Relaxed structures: ZrB2

In ZrB2, a fraction x of the Zr atoms was replaced by Nb. Every composition used one cell of 9 atoms with 3 of these sites, and the atoms and the lattice relaxed.

Zr2NbB6 (R-3m), relaxed in PBE (Quantum ESPRESSO):
{"group": "R-3m", "cell": {"a": 5.448, "c": 10.404}, "sites": [["B", "18g", 0, 0.3345, 0.5], ["Nb", "3a", 0, 0, 0], ["Zr", "6c", 0, 0, 0.3338]]}

ZrNb2B6 (R-3m), relaxed in PBE (Quantum ESPRESSO):
{"group": "R-3m", "cell": {"a": 5.414, "c": 10.185}, "sites": [["B", "18g", 0, 0.3314, 0.5], ["Nb", "6c", 0, 0, 0.3305], ["Zr", "3a", 0, 0, 0]]}
